Relaxed structures: TiO2

Films of TiO2 with (001) faces were cut to different thicknesses. Each has the bulk's composition, and bare surfaces. The in-plane lattice was held at the bulk's, and all atoms relaxed.

The (001) surface of TiO2 (Pnma), 13.5 Å film, relaxed in r2SCAN (VASP):
18
Lattice="5.8881 0 0 0 3.7423 0 0 0 25.0181" pbc="T T F"
O 5.79 2.807 6.343
Ti 5.814 0.936 6.918
O 1.382 0.936 7.95
O 4.376 0.936 8.02
Ti 2.875 0.936 9.006
O 2.746 2.807 9.495
O 3.139 0.936 10.975
Ti 2.971 2.807 11.466
O 1.456 2.807 12.398
O 4.4 2.807 12.62
Ti 0.027 2.807 13.553
O 0.195 0.936 14.044
O 5.69 2.807 15.523
Ti 5.819 0.936 16.013
O 1.432 0.936 16.998
O 4.326 0.936 17.068
Ti 2.869 0.936 18.1
O 2.846 2.807 18.675

The (001) surface of TiO2 (Pnma), 18.0 Å film, relaxed in r2SCAN (VASP):
24
Lattice="5.8881 0 0 0 3.7423 0 0 0 29.5142" pbc="T T F"
O 5.809 2.807 6.34
Ti 5.836 0.936 6.912
O 1.411 0.936 7.935
O 4.406 0.936 8.024
Ti 2.897 0.936 8.998
O 2.767 2.807 9.483
O 3.134 0.936 10.971
Ti 2.946 2.807 11.456
O 1.399 2.807 12.332
O 4.344 2.807 12.652
Ti 0.002 2.807 13.531
O 0.207 0.936 14.01
O 5.681 2.807 15.504
Ti 5.886 0.936 15.984
O 1.544 0.936 16.862
O 4.489 0.936 17.182
Ti 2.942 0.936 18.059
O 2.754 2.807 18.543
O 3.121 0.936 20.031
Ti 2.991 2.807 20.516
O 1.482 2.807 21.49
O 4.477 2.807 21.579
Ti 0.053 2.807 22.602
O 0.079 0.936 23.175
